Relaxed structures: MgPb3I8

Sheets with different numbers of (100) layers were taken from layered MgPb3I8, stacked as in the bulk. Indices refer to the conventional cell of the ordered crystal (P2/m). On the hexagonal axes of the simpler crystal in which Mg and Pb aren't told apart, (100) is of the type {0001}. Each sheet stands free in vacuum, and its atoms and in-plane lattice relaxed.

A sheet of MgPb3I8 (P2/m), 1 layer, relaxed in PBE+D3(BJ) (VASP):
12
Lattice="15.5904 0 0 0 4.4073 0 0 0 16.8711" pbc="T T F"
I 14.255 0 6.477
I 2.618 2.204 6.504
I 10.091 2.204 6.634
I 6.666 0 6.758
Pb 11.631 0 8.42
Pb 0 2.204 8.436
Mg 7.795 2.204 8.436
Pb 3.96 0 8.451
I 8.925 0 10.113
I 5.499 2.204 10.238
I 1.335 0 10.394
I 12.972 2.204 10.367

A sheet of MgPb3I8 (P2/m), 2 layers, relaxed in PBE+D3(BJ) (VASP):
24
Lattice="15.6091 0 0 0 4.4073 0 0 0 23.7966" pbc="T T F"
I 14.258 0 6.429
I 2.652 2.204 6.514
I 10.088 2.204 6.616
I 6.675 0 6.772
Pb 11.64 0 8.386
Mg 7.809 2.204 8.442
Pb 15.6 2.204 8.38
Pb 3.979 0 8.475
I 8.955 0 10.103
I 1.314 0 10.331
I 5.523 2.204 10.259
I 12.981 2.204 10.32
I 14.41 0 13.466
I 2.744 2.204 13.476
I 10.201 2.204 13.538
I 6.77 0 13.693
Pb 11.746 0 15.322
Pb 4.084 0 15.411
Pb 0.124 2.204 15.417
Mg 7.915 2.204 15.354
I 9.05 0 17.024
I 5.637 2.204 17.181
I 13.072 2.204 17.282
I 1.466 0 17.367
